Relaxed structures: SrLi4CTe

Hydrostatic pressure was applied to SrLi4CTe. The atoms and the lattice relaxed at each pressure.

SrLi4CTe (R3m), at 3 GPa, relaxed in PBE (VASP):
{"group": "R3m", "cell": {"a": 4.15, "c": 23.575}, "sites": [["C", "3a", 0, 0, 0.241], ["Li", "3a", 0, 0, 0.1544], ["Li", "3a", 0, 0, 0.4491], ["Li", "3a", 0, 0, 0.5661], ["Li", "3a", 0, 0, 0.8643], ["Sr", "3a", 0, 0, 0.9786], ["Te", "3a", 0, 0, 0.7466]]}

SrLi4CTe (R3m), at 6 GPa, relaxed in PBE (VASP):
{"group": "R3m", "cell": {"a": 4.068, "c": 23.063}, "sites": [["C", "3a", 0, 0, 0.7603], ["Li", "3a", 0, 0, 0.1358], ["Li", "3a", 0, 0, 0.4338], ["Li", "3a", 0, 0, 0.5471], ["Li", "3a", 0, 0, 0.848], ["Sr", "3a", 0, 0, 0.0212], ["Te", "3a", 0, 0, 0.2539]]}

SrLi4CTe (R3m), at 9 GPa, relaxed in PBE (VASP):
{"group": "R3m", "cell": {"a": 4.003, "c": 22.664}, "sites": [["C", "3a", 0, 0, 0.2387], ["Li", "3a", 0, 0, 0.1501], ["Li", "3a", 0, 0, 0.456], ["Li", "3a", 0, 0, 0.5665], ["Li", "3a", 0, 0, 0.8641], ["Sr", "3a", 0, 0, 0.9787], ["Te", "3a", 0, 0, 0.7458]]}
